Relaxed structures: ScInN2

One point defect at a time was put into ScInN2: Sc vacancy; In vacancy; Sc-on-In antisite. The perfect cell has 28 atoms. Its lattice was held, and the atoms relaxed.

A neutral Sc vacancy in ScInN2 (R-3m), 28-atom cell, relaxed in r2SCAN (VASP):
{"group": "R-3", "cell": {"a": 8.639, "c": 15.688}, "sites": [["In", "3b", 0, 0, 0.5], ["In", "18f", 0.05, 0.8174, 0.1605], ["N", "6c", 0, 0, 0.2521], ["N", "18f", 0.044, 0.8084, 0.4117], ["N", "18f", 0.0511, 0.7939, 0.9152], ["Sc", "18f", 0.0504, 0.8072, 0.6672]]}

A neutral In vacancy in ScInN2 (R-3m), 28-atom cell, spin-polarized, relaxed in r2SCAN (VASP):
{"group": "R-3", "cell": {"a": 8.639, "c": 15.688}, "sites": [["In", "18f", 0.0509, 0.8062, 0.6674], ["N", "6c", 0, 0, 0.2454], ["N", "18f", 0.0443, 0.8086, 0.4194], ["N", "18f", 0.0528, 0.8011, 0.9081], ["Sc", "3b", 0, 0, 0.5], ["Sc", "18f", 0.0511, 0.8176, 0.1622]]}

A neutral Sc-on-In antisite in ScInN2 (R-3m), 28-atom cell, relaxed in r2SCAN (VASP):
{"group": "R-3", "cell": {"a": 8.639, "c": 15.688}, "sites": [["In", "18f", 0.0491, 0.8092, 0.6664], ["N", "6c", 0, 0, 0.2476], ["N", "18f", 0.0464, 0.8147, 0.9133], ["N", "18f", 0.0482, 0.8095, 0.4204], ["Sc", "3a", 0, 0, 0], ["Sc", "3b", 0, 0, 0.5], ["Sc", "18f", 0.047, 0.8097, 0.167]]}
